Relaxed structures: Hf2CSn

One point defect at a time was put into Hf2CSn: C vacancy; Hf vacancy; O interstitial. The perfect cell has 32 atoms. Its lattice was held, and the atoms relaxed.

Hf2CSn (P63/mmc), relaxed in PBE (VASP):
{"group": "P6_3/mmc", "cell": {"a": 3.341, "c": 14.49}, "sites": [["C", "2a", 0, 0, 0], ["Hf", "4f", "1/3", "2/3", 0.0844], ["Sn", "2d", "1/3", "2/3", 0.75]]}

A neutral C vacancy in Hf2CSn (P63/mmc), 32-atom cell, relaxed in PBE (VASP):
{"group": "P-3m1", "cell": {"a": 6.681, "c": 14.49}, "sites": [["C", "1b", 0, 0, 0.5], ["C", "3e", 0, 0.5, 0], ["C", "3f", 0, 0.5, 0.5], ["Hf", "2d", "1/3", "2/3", 0.5834], ["Hf", "2d", "1/3", "2/3", 0.9156], ["Hf", "6i", 0.1666, 0.3331, 0.4156], ["Hf", "6i", 0.1716, 0.3432, 0.0858], ["Sn", "2d", "1/3", "2/3", 0.2508], ["Sn", "6i", 0.1667, 0.3334, 0.7502]]}

A neutral Hf vacancy in Hf2CSn (P63/mmc), 32-atom cell, relaxed in PBE (VASP):
{"group": "P3m1", "cell": {"a": 6.681, "c": 14.49}, "sites": [["C", "1b", "1/3", "2/3", 0.0028], ["C", "1b", "1/3", "2/3", 0.5014], ["C", "3d", 0.334, 0.167, 0.5002], ["C", "3d", 0.3479, 0.1739, 0.9962], ["Hf", "1a", 0, 0, 0.4164], ["Hf", "1c", "2/3", "1/3", 0.5851], ["Hf", "1c", "2/3", "1/3", 0.9108], ["Hf", "3d", 0.0014, 0.5007, 0.4165], ["Hf", "3d", 0.1621, 0.3243, 0.9205], ["Hf", "3d", 0.1666, 0.3332, 0.5846], ["Hf", "3d", 0.5025, 0.005, 0.0827], ["Sn", "1a", 0, 0, 0.7513], ["Sn", "1c", "2/3", "1/3", 0.2498], ["Sn", "3d", 0.0036, 0.5018, 0.7508], ["Sn", "3d", 0.1632, 0.3263, 0.2477]]}

A neutral O interstitial in Hf2CSn (P63/mmc), 32-atom cell, relaxed in PBE (VASP):
{"group": "P3m1", "cell": {"a": 6.681, "c": 14.49}, "sites": [["C", "1a", 0, 0, 0.5061], ["C", "1a", 0, 0, 0.9944], ["C", "3d", 0.0002, 0.5001, 0.9948], ["C", "3d", 0.5005, 0.0009, 0.5025], ["Hf", "1b", "1/3", "2/3", 0.5857], ["Hf", "1b", "1/3", "2/3", 0.9086], ["Hf", "1c", "2/3", "1/3", 0.0815], ["Hf", "1c", "2/3", "1/3", 0.4182], ["Hf", "3d", 0.1619, 0.3238, 0.4201], ["Hf", "3d", 0.1684, 0.3368, 0.078], ["Hf", "3d", 0.3335, 0.1667, 0.9118], ["Hf", "3d", 0.3355, 0.1678, 0.5877], ["O", "1b", "1/3", "2/3", 0.1454], ["Sn", "1b", "1/3", "2/3", 0.2828], ["Sn", "1c", "2/3", "1/3", 0.7496], ["Sn", "3d", 0.1663, 0.3326, 0.7486], ["Sn", "3d", 0.3335, 0.1667, 0.2501]]}
